Relaxed structures: Zr3Ga2

Shear strain was applied to Zr3Ga2 between [100] and [001]. The strain is the decrease of the right angle between them, in hundredths of a radian. Only the atoms relaxed in the strained cells.

Zr3Ga2 (P4/mbm), +1.5% shear strain between [100] and [001], relaxed in r2SCAN (VASP):
{"group": "P2_1/c", "cell": {"a": 3.706, "b": 7.33, "c": 7.33, "beta": 90.86}, "sites": [["Ga", "4e", 0.0007, 0.1228, 0.3771], ["Zr", "2a", 0, 0, 0], ["Zr", "4e", 0.4997, 0.6766, 0.8233]]}

Zr3Ga2 (P4/mbm), +1.5% shear strain between [100] and [001], relaxed in PBEsol (VASP):
{"group": "P2_1/c", "cell": {"a": 3.667, "b": 7.266, "c": 7.266, "beta": 90.86}, "sites": [["Ga", "4e", 0.0006, 0.1228, 0.3771], ["Zr", "2a", 0, 0, 0], ["Zr", "4e", 0.4997, 0.6768, 0.8232]]}

Zr3Ga2 (P4/mbm), +3% shear strain between [100] and [001], relaxed in r2SCAN (VASP):
{"group": "P2_1/c", "cell": {"a": 3.706, "b": 7.33, "c": 7.33, "beta": 91.72}, "sites": [["Ga", "4e", 0.0013, 0.1227, 0.377], ["Zr", "2a", 0, 0, 0], ["Zr", "4e", 0.4994, 0.6766, 0.8233]]}

Zr3Ga2 (P4/mbm), +3% shear strain between [100] and [001], relaxed in PBEsol (VASP):
{"group": "P2_1/c", "cell": {"a": 3.667, "b": 7.266, "c": 7.267, "beta": 91.72}, "sites": [["Ga", "4e", 0.0013, 0.1227, 0.377], ["Zr", "2a", 0, 0, 0], ["Zr", "4e", 0.4994, 0.6767, 0.8231]]}

Zr3Ga2 (P4/mbm), +4.5% shear strain between [100] and [001], relaxed in r2SCAN (VASP):
{"group": "P2_1/c", "cell": {"a": 3.707, "b": 7.33, "c": 7.332, "beta": 92.58}, "sites": [["Ga", "4e", 0.0018, 0.1225, 0.3768], ["Zr", "2a", 0, 0, 0], ["Zr", "4e", 0.4991, 0.6765, 0.8232]]}

Zr3Ga2 (P4/mbm), +4.5% shear strain between [100] and [001], relaxed in PBEsol (VASP):
{"group": "P2_1/c", "cell": {"a": 3.668, "b": 7.266, "c": 7.268, "beta": 92.58}, "sites": [["Ga", "4e", 0.0019, 0.1225, 0.3768], ["Zr", "2a", 0, 0, 0], ["Zr", "4e", 0.4991, 0.6766, 0.823]]}
